Rb2YScSe2S2 (P2/m)

This crystal was modelled from Rb2YScSe4 (P2/m) by replacing 50% of the Se by S in an ordered pattern.

Method
The geometry is from HSE06 (our DFT code, 420 eV cutoff) under symmetry constraints. Single-point runs followed with SCAN (GPAW). Values from r2SCAN (our DFT code) and the machine-learned potential SevenNet-0 follow a separate relaxation.

Computing times, on virtual CPUs of a shared AMD EPYC server
Method | k-points | One run
HSE06 (our DFT code) | 4×7×4 | 43 s on 4 CPUs
r2SCAN (our DFT code) | 4×7×4 | 53 s on 1 CPU
SCAN (GPAW) | 4×7×4 | not given
r2SCANh (our DFT code) | 3×4×3 | 48 s on 2 CPUs
SevenNet-0 | n/a | under 1 s on 1 CPU
One run is the wall time to compute the 8-atom cell from scratch, at fixed geometry with those k-points, plus any analysis of its bands, orbitals and charges, which differs between methods. Semilocal runs correct the energies, forces and stresses of r2SCANh (our DFT code) for a coarse k-mesh, and a single run's time leaves them out.

The formation energy's elemental references include the S8 molecule.

Structure
The crystal is monoclinic (P2/m). Its primitive cell in POSCAR format:
Rb2YScSe2S2
1.0
-2.0439 0 -6.6942
0 4.0469 0
8.1455 0 0.0271
Sc S Se Rb Y
1 2 2 2 1
Direct
0.5 0 0.5
0.2411 0 0.6816
0.7589 0 0.3184
0.2787 0.5 0.3054
0.7213 0.5 0.6946
0 0 0
0.5 0.5 0
0 0.5 0.5

Y has 4 S at 2.77 and 2 Se at 2.85 Å; Sc has 2 S at 2.66 and 4 Se at 2.75 Å.

Properties
Property | Method and value
Band gap (eV) | HSE06 gives 2.73, r2SCAN gives 2.13, SCAN gives 2.16
Formation energy (eV/atom) | HSE06 gives −1.929, r2SCAN gives −2.016, SevenNet-0 gives −1.731
Volume per atom (Å³) | HSE06 gives 27.56, r2SCAN gives 27.57, SevenNet-0 gives 28.17
Bulk modulus (GPa) | SevenNet-0 gives 40
Harmonic-mean hole mass (m_e) | r2SCAN gives 0.50
Shear modulus (GPa) | SevenNet-0 gives 22

In HSE06 the gap is direct.

Stability
At 0 K, HSE06 finds no imaginary vibration at the zone centre. Its HSE06 energy of mixing from Rb2YScSe4 and Rb2YScS4 in the P2/m structure is +5 meV/atom.